Relaxed structures: Ta2MoSi2C5

One point defect at a time was put into Ta2MoSi2C5: Si vacancy (site 2 of 2); C-on-Mo antisite; Ta-on-Mo antisite. The perfect cell has 40 atoms. Its lattice was held, and the atoms relaxed.

A neutral Si vacancy (site 2 of 2) in Ta2MoSi2C5 (P3m1), 40-atom cell, relaxed in r2SCAN:
{"group": "P3m1", "cell": {"a": 6.428, "c": 13.799}, "sites": [["C", "1a", 0, 0, 0.2442], ["C", "1a", 0, 0, 0.8623], ["C", "1b", "1/3", "2/3", 0.0436], ["C", "1b", "1/3", "2/3", 0.4367], ["C", "1c", "2/3", "1/3", 0.6562], ["C", "3d", 0.0038, 0.5019, 0.2585], ["C", "3d", 0.1642, 0.3283, 0.6547], ["C", "3d", 0.3337, 0.1668, 0.0447], ["C", "3d", 0.3592, 0.1796, 0.4395], ["C", "3d", 0.5005, 0.0011, 0.8628], ["Mo", "1c", "2/3", "1/3", 0.8006], ["Mo", "3d", 0.1674, 0.3348, 0.7996], ["Si", "1a", 0, 0, 0.0014], ["Si", "3d", 0.5003, 0.0007, 0.0014], ["Si", "3d", 0.5006, 0.0013, 0.4035], ["Ta", "1b", "1/3", "2/3", 0.1994], ["Ta", "1b", "1/3", "2/3", 0.5978], ["Ta", "3d", 0.334, 0.167, 0.2012], ["Ta", "3d", 0.3348, 0.1674, 0.586]]}

A neutral Si vacancy (site 2 of 2) in Ta2MoSi2C5 (P3m1), 40-atom cell, relaxed in PBEsol:
{"group": "P3m1", "cell": {"a": 6.39, "c": 13.797}, "sites": [["C", "1a", 0, 0, 0.2468], ["C", "1a", 0, 0, 0.8622], ["C", "1b", "1/3", "2/3", 0.0429], ["C", "1b", "1/3", "2/3", 0.4375], ["C", "1c", "2/3", "1/3", 0.6566], ["C", "3d", 0.0042, 0.5021, 0.2591], ["C", "3d", 0.1639, 0.3279, 0.6556], ["C", "3d", 0.3334, 0.1667, 0.0445], ["C", "3d", 0.3571, 0.1786, 0.4392], ["C", "3d", 0.5006, 0.0011, 0.8625], ["Mo", "1c", "2/3", "1/3", 0.8002], ["Mo", "3d", 0.1672, 0.3345, 0.7997], ["Si", "1a", 0, 0, 0.0019], ["Si", "3d", 0.0006, 0.5003, 0.403], ["Si", "3d", 0.5003, 0.0006, 0.0017], ["Ta", "1b", "1/3", "2/3", 0.1979], ["Ta", "1b", "1/3", "2/3", 0.5975], ["Ta", "3d", 0.3342, 0.1671, 0.2004], ["Ta", "3d", 0.3345, 0.1672, 0.5859]]}

A neutral C-on-Mo antisite in Ta2MoSi2C5 (P3m1), 40-atom cell, relaxed in r2SCAN:
{"group": "P3m1", "cell": {"a": 6.428, "c": 13.799}, "sites": [["C", "1a", 0, 0, 0.6991], ["C", "1a", 0, 0, 0.8123], ["C", "1b", "1/3", "2/3", 0.2584], ["C", "1b", "1/3", "2/3", 0.8586], ["C", "1c", "2/3", "1/3", 0.0298], ["C", "1c", "2/3", "1/3", 0.4381], ["C", "3d", 0.014, 0.507, 0.6579], ["C", "3d", 0.1662, 0.3325, 0.0402], ["C", "3d", 0.1671, 0.3343, 0.4377], ["C", "3d", 0.2764, 0.1382, 0.8503], ["C", "3d", 0.3361, 0.1681, 0.256], ["Mo", "3d", 0.5087, 0.0173, 0.8013], ["Si", "1b", "1/3", "2/3", 0.4009], ["Si", "1b", "1/3", "2/3", 0.9981], ["Si", "3d", 0.3282, 0.1641, 0.9915], ["Si", "3d", 0.3319, 0.1659, 0.4053], ["Ta", "1c", "2/3", "1/3", 0.1919], ["Ta", "1c", "2/3", "1/3", 0.6002], ["Ta", "3d", 0.1499, 0.2998, 0.6022], ["Ta", "3d", 0.1668, 0.3337, 0.1951]]}

A neutral C-on-Mo antisite in Ta2MoSi2C5 (P3m1), 40-atom cell, relaxed in PBEsol:
{"group": "P3m1", "cell": {"a": 6.39, "c": 13.797}, "sites": [["C", "1a", 0, 0, 0.0293], ["C", "1a", 0, 0, 0.4394], ["C", "1b", "1/3", "2/3", 0.6991], ["C", "1b", "1/3", "2/3", 0.8116], ["C", "1c", "2/3", "1/3", 0.2593], ["C", "1c", "2/3", "1/3", 0.8582], ["C", "3d", 0.0013, 0.5006, 0.0397], ["C", "3d", 0.1651, 0.3302, 0.2567], ["C", "3d", 0.1958, 0.3915, 0.8487], ["C", "3d", 0.3464, 0.1732, 0.6589], ["C", "3d", 0.5003, 0.0005, 0.4393], ["Mo", "3d", 0.3179, 0.1589, 0.8021], ["Si", "1c", "2/3", "1/3", 0.4021], ["Si", "1c", "2/3", "1/3", 0.9988], ["Si", "3d", 0.1673, 0.3347, 0.4051], ["Si", "3d", 0.1689, 0.3378, 0.9906], ["Ta", "1a", 0, 0, 0.1905], ["Ta", "1a", 0, 0, 0.6], ["Ta", "3d", 0.0322, 0.5161, 0.6024], ["Ta", "3d", 0.5002, 0.0005, 0.1939]]}

A neutral Ta-on-Mo antisite in Ta2MoSi2C5 (P3m1), 40-atom cell, relaxed in r2SCAN:
{"group": "P3m1", "cell": {"a": 6.428, "c": 13.799}, "sites": [["C", "1a", 0, 0, 0.0442], ["C", "1a", 0, 0, 0.4328], ["C", "1b", "1/3", "2/3", 0.6528], ["C", "1c", "2/3", "1/3", 0.2578], ["C", "1c", "2/3", "1/3", 0.8651], ["C", "3d", 0.0001, 0.5001, 0.4323], ["C", "3d", 0.0005, 0.5003, 0.0442], ["C", "3d", 0.162, 0.3239, 0.8641], ["C", "3d", 0.1665, 0.3331, 0.2572], ["C", "3d", 0.3343, 0.1671, 0.6566], ["Mo", "3d", 0.3375, 0.1688, 0.8011], ["Si", "1c", "2/3", "1/3", 0.0024], ["Si", "1c", "2/3", "1/3", 0.4017], ["Si", "3d", 0.1663, 0.3326, 0.0012], ["Si", "3d", 0.1665, 0.3331, 0.4016], ["Ta", "1a", 0, 0, 0.1984], ["Ta", "1a", 0, 0, 0.5937], ["Ta", "1b", "1/3", "2/3", 0.8014], ["Ta", "3d", 0.5001, 0.0003, 0.1987], ["Ta", "3d", 0.5003, 0.0007, 0.5928]]}

A neutral Ta-on-Mo antisite in Ta2MoSi2C5 (P3m1), 40-atom cell, relaxed in PBEsol:
{"group": "P3m1", "cell": {"a": 6.39, "c": 13.797}, "sites": [["C", "1a", 0, 0, 0.6529], ["C", "1b", "1/3", "2/3", 0.2583], ["C", "1b", "1/3", "2/3", 0.8647], ["C", "1c", "2/3", "1/3", 0.0438], ["C", "1c", "2/3", "1/3", 0.4336], ["C", "3d", 0.0006, 0.5003, 0.6574], ["C", "3d", 0.1664, 0.3328, 0.0438], ["C", "3d", 0.1666, 0.3332, 0.433], ["C", "3d", 0.3337, 0.1669, 0.258], ["C", "3d", 0.3429, 0.1714, 0.8638], ["Mo", "3d", 0.0035, 0.5018, 0.801], ["Si", "1b", "1/3", "2/3", 0.0027], ["Si", "1b", "1/3", "2/3", 0.4017], ["Si", "3d", 0.3337, 0.1669, 0.4016], ["Si", "3d", 0.3338, 0.1669, 0.0015], ["Ta", "1a", 0, 0, 0.8009], ["Ta", "1c", "2/3", "1/3", 0.1975], ["Ta", "1c", "2/3", "1/3", 0.5932], ["Ta", "3d", 0.1667, 0.3333, 0.1979], ["Ta", "3d", 0.1674, 0.3348, 0.5922]]}
